Relaxed structures: HfTe

Biaxial strain was applied to HfTe in the (001) plane. Positive strain is tensile. The atoms and the rest of the lattice relaxed, so that the only stress is the imposed one.

HfTe (P4/nmm), relaxed in r2SCAN+D3(BJ) (our DFT code):
{"group": "P4/nmm", "origin": 2, "cell": {"a": 3.703, "c": 7.17}, "sites": [["Hf", "2c", 0.25, 0.25, 0.8798], ["Te", "2c", 0.25, 0.25, 0.3023]]}

HfTe (P4/nmm), relaxed in rVV10 (VASP):
{"group": "P4/nmm", "origin": 2, "cell": {"a": 3.747, "c": 7.386}, "sites": [["Hf", "2c", 0.25, 0.25, 0.884], ["Te", "2c", 0.25, 0.25, 0.3031]]}

HfTe (P4/nmm), relaxed in optPBE-vdW (VASP):
{"group": "P4/nmm", "origin": 2, "cell": {"a": 3.735, "c": 7.388}, "sites": [["Hf", "2c", 0.25, 0.25, 0.8844], ["Te", "2c", 0.25, 0.25, 0.3]]}

HfTe (P4/nmm), relaxed in LDA (our DFT code):
{"group": "P4/nmm", "origin": 2, "cell": {"a": 3.664, "c": 6.789}, "sites": [["Hf", "2c", 0.25, 0.25, 0.8723], ["Te", "2c", 0.25, 0.25, 0.313]]}

HfTe (P4/nmm), relaxed in HSE06+D3(BJ) (our DFT code) (doubtful: it relaxed to a cell whose proportions differ from the given one's by over 8%):
{"group": "P4/nmm", "origin": 2, "cell": {"a": 3.682, "c": 6.531}, "sites": [["Hf", "2c", 0.25, 0.25, 0.8612], ["Te", "2c", 0.25, 0.25, 0.3257]]}

HfTe (P4/nmm), +1.2% biaxial strain in the (001) plane, relaxed in r2SCAN+D3(BJ) (our DFT code):
{"group": "P4/nmm", "origin": 2, "cell": {"a": 3.747, "c": 7.088}, "sites": [["Hf", "2c", 0.25, 0.25, 0.8777], ["Te", "2c", 0.25, 0.25, 0.3026]]}

HfTe (P4/nmm), +1.2% biaxial strain in the (001) plane, relaxed in rVV10 (VASP):
{"group": "P4/nmm", "origin": 2, "cell": {"a": 3.792, "c": 7.303}, "sites": [["Hf", "2c", 0.25, 0.25, 0.8822], ["Te", "2c", 0.25, 0.25, 0.3032]]}

HfTe (P4/nmm), +1.2% biaxial strain in the (001) plane, relaxed in optPBE-vdW (VASP):
{"group": "P4/nmm", "origin": 2, "cell": {"a": 3.78, "c": 7.305}, "sites": [["Hf", "2c", 0.25, 0.25, 0.8826], ["Te", "2c", 0.25, 0.25, 0.3001]]}

HfTe (P4/nmm), +1.2% biaxial strain in the (001) plane, relaxed in LDA (our DFT code):
{"group": "P4/nmm", "origin": 2, "cell": {"a": 3.708, "c": 6.667}, "sites": [["Hf", "2c", 0.25, 0.25, 0.868], ["Te", "2c", 0.25, 0.25, 0.3149]]}

HfTe (P4/nmm), +1.2% biaxial strain in the (001) plane, relaxed in HSE06+D3(BJ) (our DFT code) (doubtful: it relaxed to a cell whose proportions differ from the given one's by over 8%):
{"group": "P4/nmm", "origin": 2, "cell": {"a": 3.72, "c": 6.454}, "sites": [["Hf", "2c", 0.25, 0.25, 0.8583], ["Te", "2c", 0.25, 0.25, 0.3273]]}

HfTe (P4/nmm), +2.4% biaxial strain in the (001) plane, relaxed in r2SCAN+D3(BJ) (our DFT code):
{"group": "P4/nmm", "origin": 2, "cell": {"a": 3.792, "c": 6.977}, "sites": [["Hf", "2c", 0.25, 0.25, 0.8744], ["Te", "2c", 0.25, 0.25, 0.304]]}

HfTe (P4/nmm), +2.4% biaxial strain in the (001) plane, relaxed in rVV10 (VASP):
{"group": "P4/nmm", "origin": 2, "cell": {"a": 3.837, "c": 7.222}, "sites": [["Hf", "2c", 0.25, 0.25, 0.8804], ["Te", "2c", 0.25, 0.25, 0.3035]]}

HfTe (P4/nmm), +2.4% biaxial strain in the (001) plane, relaxed in optPBE-vdW (VASP):
{"group": "P4/nmm", "origin": 2, "cell": {"a": 3.824, "c": 7.21}, "sites": [["Hf", "2c", 0.25, 0.25, 0.8803], ["Te", "2c", 0.25, 0.25, 0.3009]]}

HfTe (P4/nmm), +2.4% biaxial strain in the (001) plane, relaxed in LDA (our DFT code):
{"group": "P4/nmm", "origin": 2, "cell": {"a": 3.752, "c": 6.551}, "sites": [["Hf", "2c", 0.25, 0.25, 0.8637], ["Te", "2c", 0.25, 0.25, 0.3173]]}

HfTe (P4/nmm), +2.4% biaxial strain in the (001) plane, relaxed in HSE06+D3(BJ) (our DFT code) (doubtful: it relaxed to a cell whose proportions differ from the given one's by over 8%):
{"group": "P4/nmm", "origin": 2, "cell": {"a": 3.764, "c": 6.385}, "sites": [["Hf", "2c", 0.25, 0.25, 0.8559], ["Te", "2c", 0.25, 0.25, 0.3283]]}

HfTe (P4/nmm), +3.6% biaxial strain in the (001) plane, relaxed in r2SCAN+D3(BJ) (our DFT code):
{"group": "P4/nmm", "origin": 2, "cell": {"a": 3.836, "c": 6.882}, "sites": [["Hf", "2c", 0.25, 0.25, 0.8715], ["Te", "2c", 0.25, 0.25, 0.3051]]}

HfTe (P4/nmm), +3.6% biaxial strain in the (001) plane, relaxed in rVV10 (VASP):
{"group": "P4/nmm", "origin": 2, "cell": {"a": 3.882, "c": 7.122}, "sites": [["Hf", "2c", 0.25, 0.25, 0.8777], ["Te", "2c", 0.25, 0.25, 0.3047]]}

HfTe (P4/nmm), +3.6% biaxial strain in the (001) plane, relaxed in optPBE-vdW (VASP):
{"group": "P4/nmm", "origin": 2, "cell": {"a": 3.869, "c": 7.092}, "sites": [["Hf", "2c", 0.25, 0.25, 0.8772], ["Te", "2c", 0.25, 0.25, 0.3026]]}

HfTe (P4/nmm), +3.6% biaxial strain in the (001) plane, relaxed in LDA (our DFT code):
{"group": "P4/nmm", "origin": 2, "cell": {"a": 3.796, "c": 6.448}, "sites": [["Hf", "2c", 0.25, 0.25, 0.8597], ["Te", "2c", 0.25, 0.25, 0.3194]]}

HfTe (P4/nmm), +3.6% biaxial strain in the (001) plane, relaxed in HSE06+D3(BJ) (our DFT code) (doubtful: it relaxed to a cell whose proportions differ from the given one's by over 8%):
{"group": "P4/nmm", "origin": 2, "cell": {"a": 3.809, "c": 6.324}, "sites": [["Hf", "2c", 0.25, 0.25, 0.8537], ["Te", "2c", 0.25, 0.25, 0.3292]]}

HfTe (P4/nmm), +3.6% biaxial strain in the (001) plane, other dimensions held, relaxed in r2SCAN+D3(BJ) (our DFT code):
{"group": "P4/nmm", "origin": 2, "cell": {"a": 3.836, "c": 7.17}, "sites": [["Hf", "2c", 0.25, 0.25, 0.8786], ["Te", "2c", 0.25, 0.25, 0.2958]]}

HfTe (P4/nmm), +3.6% biaxial strain in the (001) plane, other dimensions held, relaxed in rVV10 (VASP):
{"group": "P4/nmm", "origin": 2, "cell": {"a": 3.882, "c": 7.385}, "sites": [["Hf", "2c", 0.25, 0.25, 0.8833], ["Te", "2c", 0.25, 0.25, 0.2967]]}

HfTe (P4/nmm), +3.6% biaxial strain in the (001) plane, other dimensions held, relaxed in optPBE-vdW (VASP):
{"group": "P4/nmm", "origin": 2, "cell": {"a": 3.869, "c": 7.388}, "sites": [["Hf", "2c", 0.25, 0.25, 0.8836], ["Te", "2c", 0.25, 0.25, 0.2929]]}

HfTe (P4/nmm), +3.6% biaxial strain in the (001) plane, other dimensions held, relaxed in LDA (our DFT code):
{"group": "P4/nmm", "origin": 2, "cell": {"a": 3.796, "c": 6.79}, "sites": [["Hf", "2c", 0.25, 0.25, 0.8708], ["Te", "2c", 0.25, 0.25, 0.3072]]}

HfTe (P4/nmm), +3.6% biaxial strain in the (001) plane, other dimensions held, relaxed in HSE06+D3(BJ) (our DFT code) (doubtful: it relaxed to a cell whose proportions differ from the given one's by over 8%):
{"group": "P4/nmm", "origin": 2, "cell": {"a": 3.809, "c": 6.588}, "sites": [["Hf", "2c", 0.25, 0.25, 0.862], ["Te", "2c", 0.25, 0.25, 0.3193]]}
